Relaxed structures: Cd2Zn3S2Se3

One point defect at a time was put into Cd2Zn3S2Se3: Zn vacancy (next to 3 S and 1 Se); S-on-Se antisite (next to 4 Zn). The perfect cell has 30 atoms. Its lattice was held, and the atoms relaxed.

Cd2Zn3S2Se3 (Cm), relaxed in r2SCAN:
{"group": "Cm", "cell": {"a": 7.014, "b": 4.05, "c": 16.879, "beta": 97.96}, "sites": [["Cd", "2a", 0.1989, 0, 0.5963], ["Cd", "2a", 0.3985, 0, 0.1956], ["S", "2a", 0.2506, 0.5, 0.2517], ["S", "2a", 0.3479, 0, 0.0436], ["Se", "2a", 0.0546, 0.5, 0.6635], ["Se", "2a", 0.1462, 0, 0.4387], ["Se", "2a", 0.4523, 0.5, 0.8569], ["Zn", "2a", 0.0012, 0, 0.0035], ["Zn", "2a", 0.1031, 0.5, 0.8095], ["Zn", "2a", 0.2968, 0.5, 0.3906]]}

Cd2Zn3S2Se3 (Cm), relaxed in r2SCAN+D3(BJ)-ATM:
{"group": "Cm", "cell": {"a": 6.984, "b": 4.032, "c": 16.82, "beta": 97.96}, "sites": [["Cd", "2a", 0.1988, 0, 0.5961], ["Cd", "2a", 0.3985, 0, 0.1954], ["S", "2a", 0.2506, 0.5, 0.2517], ["S", "2a", 0.3478, 0, 0.0435], ["Se", "2a", 0.0547, 0.5, 0.6637], ["Se", "2a", 0.1462, 0, 0.4387], ["Se", "2a", 0.4523, 0.5, 0.857], ["Zn", "2a", 0.0012, 0, 0.0036], ["Zn", "2a", 0.1032, 0.5, 0.8096], ["Zn", "2a", 0.2968, 0.5, 0.3906]]}

A neutral Zn vacancy (next to 3 S and 1 Se) in Cd2Zn3S2Se3 (Cm), 30-atom cell, spin-polarized, relaxed in r2SCAN:
29
Lattice="6.0747 -3.5072 0 6.0747 3.5072 0 -2.0249 1.1691 16.716" pbc="T T T"
Zn 4.046 0 0.112
Zn 8.098 0.004 0.112
S 2.185 -1.261 0.706
S 6.074 -0.986 0.7
S 3.891 2.248 0.7
Cd 2.025 -1.169 3.186
Cd 6.077 -1.176 3.18
Cd 4.057 2.34 3.18
S 4.061 -2.345 4.194
S 2.022 1.165 4.189
S 6.077 1.174 4.189
Zn 4.053 -2.34 6.495
Zn 2.022 1.168 6.49
Zn 6.074 1.172 6.49
Se 0.002 -0.001 7.342
Se 4.05 0.002 7.334
Se 8.098 -0.001 7.334
Cd 0.002 -0.001 9.971
Cd 4.051 0.001 9.964
Cd 8.099 -0.001 9.964
Se 2.033 -1.174 11.118
Se 6.069 -1.172 11.119
Se 4.049 2.344 11.119
Zn 2.059 -1.189 13.608
Zn 6.036 -1.187 13.61
Zn 4.046 2.38 13.61
Se 2.021 1.17 14.31
Se 6.072 1.172 14.31
Se 4.047 -2.337 14.425

A neutral Zn vacancy (next to 3 S and 1 Se) in Cd2Zn3S2Se3 (Cm), 30-atom cell, spin-polarized, relaxed in PBEsol:
29
Lattice="6.0332 -3.4833 0 6.0332 3.4833 0 -2.0111 1.1611 16.5864" pbc="T T T"
Zn 4.021 0.002 0.126
Zn 8.042 0 0.126
S 2.144 -1.238 0.684
S 6.031 -1.009 0.683
S 3.89 2.248 0.683
Cd 2.013 -1.162 3.147
Cd 6.032 -1.16 3.145
Cd 4.02 2.322 3.145
S 4.032 -2.328 4.145
S 2.002 1.156 4.141
S 6.033 1.172 4.141
Zn 4.024 -2.323 6.438
Zn 2.008 1.16 6.432
Zn 6.032 1.165 6.432
Se 0.001 -0.001 7.282
Se 4.022 0.003 7.274
Se 8.042 -0.001 7.274
Cd 0.005 -0.003 9.893
Cd 4.024 0.001 9.884
Cd 8.044 -0.002 9.884
Se 2.022 -1.168 11.036
Se 6.028 -1.165 11.035
Se 4.023 2.328 11.035
Zn 2.07 -1.195 13.516
Zn 5.973 -1.195 13.515
Zn 4.021 2.391 13.515
Se 2.01 1.162 14.2
Se 6.032 1.162 14.2
Se 4.022 -2.322 14.399

A neutral Zn vacancy (next to 3 S and 1 Se) in Cd2Zn3S2Se3 (Cm), 30-atom cell, spin-polarized, relaxed in r2SCAN+D3(BJ)-ATM:
29
Lattice="6.0484 -3.492 0 6.0484 3.492 0 -2.0161 1.164 16.6578" pbc="T T T"
Zn 4.028 0.002 0.113
Zn 8.061 0.003 0.113
S 2.153 -1.243 0.689
S 6.045 -1.009 0.681
S 3.897 2.254 0.681
Cd 2.013 -1.162 3.163
Cd 6.05 -1.175 3.155
Cd 4.042 2.332 3.155
S 4.04 -2.333 4.176
S 2.016 1.162 4.17
S 6.05 1.165 4.17
Zn 4.035 -2.329 6.47
Zn 2.014 1.164 6.464
Zn 6.048 1.166 6.464
Se 0.002 -0.001 7.315
Se 4.032 0.002 7.31
Se 8.062 -0.001 7.31
Cd 0.005 -0.003 9.935
Cd 4.033 0.003 9.93
Cd 8.062 -0.003 9.93
Se 2.027 -1.17 11.089
Se 6.041 -1.169 11.089
Se 4.033 2.337 11.089
Zn 2.062 -1.19 13.571
Zn 6 -1.188 13.572
Zn 4.029 2.382 13.572
Se 2.013 1.165 14.259
Se 6.046 1.166 14.259
Se 4.031 -2.327 14.422

A neutral S-on-Se antisite (next to 4 Zn) in Cd2Zn3S2Se3 (Cm), 30-atom cell, relaxed in r2SCAN:
30
Lattice="6.0747 -3.5072 0 6.0747 3.5072 0 -2.0249 1.1691 16.716" pbc="T T T"
Zn 0 0 0.042
Zn 4.05 0 0.042
S 6.084 -1.163 0.705
S 4.04 2.344 0.705
S 8.099 2.327 0.705
Cd 6.082 -1.164 3.252
Cd 4.044 2.342 3.252
Cd 8.099 2.329 3.252
S 4.055 -2.335 4.199
S 2.025 1.163 4.199
S 6.07 1.172 4.204
Zn 4.05 -2.337 6.526
Zn 2.024 1.168 6.526
Zn 6.073 1.17 6.533
Se 0 0.003 7.345
Se 4.047 -0.001 7.345
Se 8.101 -0.001 7.341
Cd 0.001 0.005 9.987
Cd 4.046 -0.003 9.987
Cd 8.105 -0.003 9.983
Se 6.076 -1.159 11.119
Se 4.059 2.333 11.119
Se 8.091 2.332 11.119
Zn 6.075 -1.087 13.567
Zn 4.121 2.297 13.567
Zn 8.028 2.297 13.567
Se 4.05 -2.338 14.313
Se 2.025 1.169 14.313
S 6.074 1.169 14.335
Zn 6.074 1.169 16.698

A neutral S-on-Se antisite (next to 4 Zn) in Cd2Zn3S2Se3 (Cm), 30-atom cell, relaxed in PBEsol:
30
Lattice="6.0332 -3.4833 0 6.0332 3.4833 0 -2.0111 1.1611 16.5864" pbc="T T T"
Zn 0 0 0.052
Zn 4.022 0 0.052
S 6.042 -1.155 0.702
S 4.013 2.328 0.702
S 8.044 2.311 0.702
Cd 6.041 -1.156 3.227
Cd 4.016 2.326 3.227
Cd 8.043 2.313 3.227
S 4.028 -2.319 4.159
S 2.011 1.155 4.159
S 6.028 1.164 4.165
Zn 4.023 -2.321 6.473
Zn 2.01 1.16 6.473
Zn 6.031 1.162 6.481
Se -0.001 0.003 7.288
Se 4.019 -0.001 7.288
Se 8.046 -0.001 7.284
Cd 0.001 0.004 9.906
Cd 4.019 -0.003 9.906
Cd 8.049 -0.003 9.902
Se 6.035 -1.152 11.029
Se 4.031 2.317 11.029
Se 8.037 2.316 11.029
Zn 6.033 -1.076 13.464
Zn 4.095 2.28 13.464
Zn 7.971 2.28 13.464
Se 4.022 -2.322 14.202
Se 2.011 1.161 14.202
S 6.033 1.161 14.227
Zn 6.033 1.161 16.578

A neutral S-on-Se antisite (next to 4 Zn) in Cd2Zn3S2Se3 (Cm), 30-atom cell, relaxed in r2SCAN+D3(BJ)-ATM:
30
Lattice="6.0484 -3.492 0 6.0484 3.492 0 -2.0161 1.164 16.6578" pbc="T T T"
Zn 0 0 0.043
Zn 4.032 0 0.043
S 6.058 -1.158 0.7
S 4.023 2.334 0.7
S 8.064 2.317 0.7
Cd 6.056 -1.159 3.237
Cd 4.026 2.331 3.237
Cd 8.063 2.319 3.237
S 4.038 -2.325 4.184
S 2.016 1.158 4.184
S 6.043 1.167 4.19
Zn 4.033 -2.327 6.504
Zn 2.016 1.163 6.504
Zn 6.047 1.165 6.511
Se -0.001 0.003 7.319
Se 4.03 -0.001 7.319
Se 8.066 -0.001 7.315
Cd 0.001 0.005 9.949
Cd 4.028 -0.003 9.949
Cd 8.07 -0.003 9.945
Se 6.05 -1.153 11.083
Se 4.041 2.323 11.084
Se 8.056 2.321 11.083
Zn 6.048 -1.082 13.522
Zn 4.103 2.287 13.522
Zn 7.993 2.287 13.522
Se 4.032 -2.328 14.264
Se 2.016 1.164 14.264
S 6.048 1.164 14.287
Zn 6.048 1.164 16.641
